Crystal record: Bi2S2Se (R-3m)

The starting structure is a calculated one from the Alexandria database (agm002182016).

How was it computed?
HSE06+D3: hybrid DFT (VASP), gave the structure
r2SCAN+D3(BJ): meta-GGA DFT (our DFT code), relaxed for itself
MACE-MPA-0+D3(BJ): machine-learned potential, relaxed for itself

Computing times, on virtual CPUs of a shared AMD EPYC server
Method | k-points | One run
HSE06+D3 (VASP) | 5×5×5 | not given
r2SCAN+D3(BJ) (our DFT code) | 8×8×8 | 51 s on 1 CPU
r2SCAN+D4 (VASP) | 8×8×8 | not given
TASK (VASP) | 8×8×8 | not given
N12-SX (VASP) | 4×4×4 | not given
MACE-MPA-0+D3(BJ) | n/a | under 1 s on 1 CPU
One run is the wall time to compute the 5-atom cell from scratch, at fixed geometry with those k-points, plus any analysis of its bands, orbitals and charges, which differs between methods. Semilocal runs correct the energies, forces and stresses of HSE06+D3 (VASP) and N12-SX (VASP) for a coarse k-mesh, and a single run's time leaves them out.

Spin-orbit coupling is left out of the properties listed below, though the crystal holds Bi. The formation energy's elemental references include the S8 molecule. HSE06+D3 (VASP): In tests on layered crystals, this functional mostly had a layer's own lattice within 1%, but put the layers 2 to 3% too far apart.

Where are the atoms?
The crystal is trigonal (R-3m). Its primitive cell in fractional coordinates:
a, b, c = 4.054, 4.054, 9.899 Å; α, β, γ = 101.82°, 101.82°, 60°
S 0.2172 0.2172 0.6516
S 0.7828 0.7828 0.3484
Se 0 0 0
Bi 0.4015 0.4015 0.2044
Bi 0.5985 0.5985 0.7956

What does the calculation predict?
Property | HSE06+D3 | r2SCAN+D3(BJ) | MACE-MPA-0+D3(BJ)
Band gap (eV) | 1.51 | 1.09 | n/a
Formation energy (eV/atom) | n/a | −0.454 | −0.455
Volume per atom (Å³) | 27.38 | 27.10 | 26.82
Bulk modulus (GPa) | n/a | n/a | 28
Harmonic-mean electron mass (m_e) | n/a | 0.205 | n/a

In HSE06+D3 the conduction edge is mainly Bi p. LDA in the program GPAW disagrees on the band gap, giving 0.36 eV. rVV10 in our DFT code disagrees on the band gap, giving 0.54 eV.

What has been measured?
A sample of this composition has been made, with a cell that fits Pnma (quoted by Liang et al., 2022).

What is known of its stability?
At 0 K, rVV10 in our DFT code finds no imaginary vibration at the zone centre.